Hg3Mg3SeS5 (P31m)

Hg3Mg3SeS5 was derived from HgZnS2 (P3m1; itself made from ZnS by substitution) by replacing Zn by Mg, then replacing 16.7% of the S by Se in an ordered pattern.

How was it computed?
We optimised the atoms and lattice with plane-wave PBEsol in VASP, keeping the symmetry. We then ran the hybrid HSE06@PBE (GPAW) on the result. For comparison we relaxed it with the machine-learned potential MACE-MPA-0.

Computing times, on virtual CPUs of a shared server
Method | k-points | One run
PBEsol (VASP) | 4×4×4 | not given
r2SCAN (VASP) | 4×4×4 | not given
HSE06@PBE (GPAW) | 2×3×3 | 3 min on 4 CPUs
MACE-MPA-0 | n/a | under 1 s on 1 CPU
One run is the wall time to compute the 12-atom cell from scratch, at fixed geometry with those k-points, plus any analysis of its bands, orbitals and charges, which differs between methods.

Spin-orbit coupling is left out of the properties listed below, though the crystal holds Hg. The formation energy's elemental references include the S8 molecule.

Where are the atoms?
The crystal is trigonal (P31m). Its primitive cell in extended XYZ format, in Å:
12
Lattice="0 0 6.6558 0 7.1489 0 -6.1911 -3.5745 0" pbc="T T T"
Se 0 0 4.239
S -4.127 0 4.225
S -2.064 3.574 4.225
S 0 2.407 0.735
S -4.107 2.371 0.735
S -2.084 -1.203 0.735
Mg 0 0 0.173
Mg -4.127 0 0.03
Mg -2.064 3.574 0.03
Hg 0 2.454 3.279
Hg -4.066 2.348 3.279
Hg -2.125 -1.227 3.279

What does the calculation predict?
Method | Band gap (eV) | Formation energy (eV/atom) | Volume per atom (Å³) | Bulk modulus (GPa)
PBEsol | 0.63 | −0.774 | 24.55 | n/a
HSE06@PBE | 1.59 | n/a | n/a | n/a
MACE-MPA-0 | n/a | −0.772 | 25.75 | 50

In PBEsol the gap is direct in this ordered cell; the valence edge is mainly S p, Se p and Hg d; the conduction edge is mainly Hg s and S s.

What is known of its stability?
At 0 K, MACE-MPA-0 finds no imaginary vibration in a supercell of 24 atoms. Its PBEsol energy of mixing from HgMgS2 and HgMgSe2 in the P3m1 structure is −4 meV/atom.